Relaxed structures: LaTi3Si4

The amount of Sb in LaTi3Si4 was varied, by putting it in place of one Si atom (site 3 of 4) in cells of 32, 16 and 8 atoms. In each cell the atoms and the lattice relaxed.

LaTi3Si4 (Pm), relaxed in PBE (CP2K):
{"group": "Pm", "cell": {"a": 5.268, "b": 3.71, "c": 7.344, "beta": 92.04}, "sites": [["La", "1a", 0.3696, 0, 0.3178], ["Si", "1a", 0.6506, 0, 0.9442], ["Si", "1a", 0.8619, 0, 0.4866], ["Si", "1b", 0.1379, 0.5, 0.5777], ["Si", "1b", 0.3596, 0.5, 0.008], ["Ti", "1a", 0.112, 0, 0.8246], ["Ti", "1b", 0.6296, 0.5, 0.6949], ["Ti", "1b", 0.8787, 0.5, 0.1462]]}

Sb substituting for Si (site 3 of 4) in LaTi3Si4 (Pm), 6.25% Sb, relaxed in r2SCAN (VASP):
32
Lattice="-5.1346 0 7.1166 5.2829 -7.5239 0.1123 5.2829 7.5239 0.1123" pbc="T T T"
Si 3.497 -1.965 0.137
Si 3.497 1.965 0.137
Si 8.647 -1.875 0.253
Si 8.647 1.875 0.253
Ti 5.974 -1.879 1.242
Ti 5.974 1.879 1.242
Ti 0.659 -2.027 1.289
Ti 0.659 2.027 1.289
La 3.377 0 2.348
La 3.387 -3.777 2.379
La 3.387 3.777 2.379
La 8.686 0 2.494
Si 0.809 -3.746 3.513
Si 0.809 3.746 3.513
Si 0.804 0 3.557
Si 6.082 0 3.606
Si -0.612 -1.887 4.135
Si -0.612 1.887 4.135
Si 4.678 -1.886 4.189
Si 4.678 1.886 4.189
Ti 2.07 -5.561 4.994
Ti 2.07 5.561 4.994
Ti 2.069 -1.859 5.052
Ti 2.069 1.859 5.052
Ti -0.478 -3.798 5.918
Ti -0.479 0 5.945
Ti 4.565 0 5.918
Ti -0.478 3.798 5.918
Sb -3.485 0 6.77
Si 1.994 -3.753 6.87
Si 1.959 0 6.881
Si 1.994 3.753 6.87

Sb substituting for Si (site 3 of 4) in LaTi3Si4 (Pm), 6.25% Sb, relaxed in LDA (VASP):
32
Lattice="-5.0591 0 6.9912 5.208 -7.4229 0.1124 5.208 7.4229 0.1124" pbc="T T T"
Si 3.462 -1.938 0.13
Si 3.462 1.938 0.13
Si 8.534 -1.851 0.243
Si 8.534 1.851 0.243
Ti 0.651 -1.982 1.292
Ti 5.897 -1.858 1.277
Ti 5.897 1.858 1.277
Ti 0.651 1.982 1.292
La 3.347 -3.731 2.333
La 3.342 0 2.301
La 3.347 3.731 2.333
La 8.573 0 2.447
Si 0.808 -3.698 3.444
Si 0.808 3.698 3.444
Si 0.809 0 3.484
Si 6.011 0 3.537
Si -0.615 -1.861 4.07
Si 4.597 -1.86 4.117
Si -0.615 1.861 4.07
Si 4.597 1.86 4.117
Ti 2.039 -5.494 4.895
Ti 2.039 5.494 4.895
Ti 2.038 -1.842 4.952
Ti 2.038 1.842 4.952
Ti -0.473 -3.752 5.802
Ti -0.477 0 5.831
Ti 4.511 0 5.812
Ti -0.473 3.752 5.802
Sb -3.437 0 6.653
Si 1.945 -3.707 6.758
Si 1.916 0 6.764
Si 1.945 3.707 6.758

Sb substituting for Si (site 3 of 4) in LaTi3Si4 (Pm), 6.25% Sb, relaxed in PBE (CP2K):
32
Lattice="-5.1876 0 7.1532 5.3209 -7.5494 0.101 5.3209 7.5494 0.101" pbc="T T T"
Si 3.549 -1.972 0.126
Si 3.549 1.972 0.126
Si 8.723 -1.885 0.235
Si 8.723 1.885 0.235
Ti 0.653 -2.03 1.298
Ti 6.02 -1.886 1.251
Ti 6.02 1.886 1.251
Ti 0.653 2.03 1.298
La 3.394 0 2.349
La 3.398 -3.787 2.384
La 3.398 3.787 2.384
La 8.737 0 2.487
Si 0.805 -3.761 3.511
Si 0.805 3.761 3.511
Si 0.806 0 3.554
Si 6.12 0 3.595
Si -0.633 -1.894 4.161
Si 4.695 -1.89 4.202
Si -0.633 1.894 4.161
Si 4.695 1.89 4.202
Ti 2.076 -5.58 4.996
Ti 2.076 5.58 4.996
Ti 2.073 -1.869 5.056
Ti 2.073 1.869 5.056
Ti -0.49 -3.816 5.939
Ti 4.582 0 5.934
Ti -0.49 3.816 5.939
Ti -0.49 0 5.966
Sb -3.533 0 6.802
Si 1.981 -3.77 6.891
Si 1.949 0 6.898
Si 1.981 3.77 6.891

Sb substituting for Si (site 3 of 4) in LaTi3Si4 (Pm), 12.5% Sb, relaxed in r2SCAN (VASP):
16
Lattice="5.3132 -3.8156 0.1095 -5.3132 -3.8156 -0.1095 -0.1456 3.8156 -7.2078" pbc="T T T"
Si -1.934 -1.974 -7.158
Si -1.934 1.974 -7.158
Ti 0.542 -1.772 -5.905
Ti 0.542 1.772 -5.905
La -2.063 0 -4.96
La 3.271 0 -4.826
Si 0.659 -3.816 -3.703
Si 0.662 0 -3.714
Si -0.742 -1.912 -3.145
Si 4.571 -1.904 -3.036
Ti -3.369 -1.817 -2.35
Ti 1.944 -1.998 -2.241
Ti -0.861 0 -1.434
Ti -0.644 -3.816 -1.311
Sb -3.636 -3.816 -0.472
Si 1.826 -3.816 -0.343

Sb substituting for Si (site 3 of 4) in LaTi3Si4 (Pm), 12.5% Sb, relaxed in LDA (VASP):
16
Lattice="5.2309 -3.7597 0.1051 -5.2309 -3.7597 -0.1051 -0.1397 3.7597 -7.0962" pbc="T T T"
Si -1.889 -1.94 -7.053
Si -1.889 1.94 -7.053
Ti 0.535 -1.762 -5.795
Ti 0.535 1.762 -5.795
La -2.014 0 -4.887
La 3.221 0 -4.762
Si 0.662 -3.76 -3.662
Si 0.665 0 -3.649
Si -0.745 -1.888 -3.089
Si 4.485 -1.872 -2.984
Ti -3.318 -1.795 -2.319
Ti 1.913 -1.965 -2.214
Ti -0.839 0 -1.413
Ti -0.639 -3.76 -1.299
Sb -3.586 -3.76 -0.457
Si 1.785 -3.76 -0.337

Sb substituting for Si (site 3 of 4) in LaTi3Si4 (Pm), 12.5% Sb, relaxed in PBE (CP2K):
16
Lattice="5.3491 -3.8306 0.0997 -5.3491 -3.8306 -0.0997 -0.1326 3.8306 -7.2359" pbc="T T T"
Si -1.906 -1.979 -7.184
Si -1.906 1.979 -7.184
Ti 0.553 -1.785 -5.92
Ti 0.553 1.785 -5.92
La -2.069 0 -4.975
La 3.291 0 -4.851
Si 0.672 -3.831 -3.736
Si 0.674 0 -3.733
Si -0.751 -1.922 -3.147
Si 4.599 -1.909 -3.047
Ti -3.389 -1.821 -2.361
Ti 1.96 -2.01 -2.262
Ti -0.865 0 -1.438
Ti -0.641 -3.831 -1.315
Sb -3.665 -3.831 -0.466
Si 1.83 -3.831 -0.347

Sb substituting for Si (site 3 of 4) in LaTi3Si4 (Pm), 25% Sb, relaxed in r2SCAN (VASP) (doubtful):
8
Lattice="0 3.8687 0 5.3878 0 0.1093 -0.1453 0 -7.2731" pbc="T T T"
Si 3.634 1.934 -7.094
Ti 0.584 1.934 -5.731
La 3.298 0 -4.901
Si 0.66 0 -3.75
Si 4.642 1.934 -3.101
Ti 1.964 1.934 -2.361
Ti 4.504 0 -1.368
Sb 1.683 0 -0.35

Sb substituting for Si (site 3 of 4) in LaTi3Si4 (Pm), 25% Sb, relaxed in LDA (VASP):
8
Lattice="0 3.8044 0 5.2895 0 0.0976 -0.129 0 -7.1727" pbc="T T T"
Si 3.573 1.902 -7.011
Ti 0.569 1.902 -5.664
La 3.251 0 -4.841
Si 0.67 0 -3.696
Si 4.547 1.902 -3.06
Ti 1.944 1.902 -2.329
Ti 4.434 0 -1.358
Sb 1.655 0 -0.342

Sb substituting for Si (site 3 of 4) in LaTi3Si4 (Pm), 25% Sb, relaxed in PBE (CP2K):
8
Lattice="0 3.8821 0 5.421 0 0.1109 -0.1474 0 -7.3218" pbc="T T T"
Si 3.694 1.941 -7.14
Ti 0.582 1.941 -5.755
La 3.313 0 -4.937
Si 0.664 0 -3.779
Si 4.649 1.941 -3.115
Ti 1.962 1.941 -2.39
Ti 4.535 0 -1.379
Sb 1.695 0 -0.349
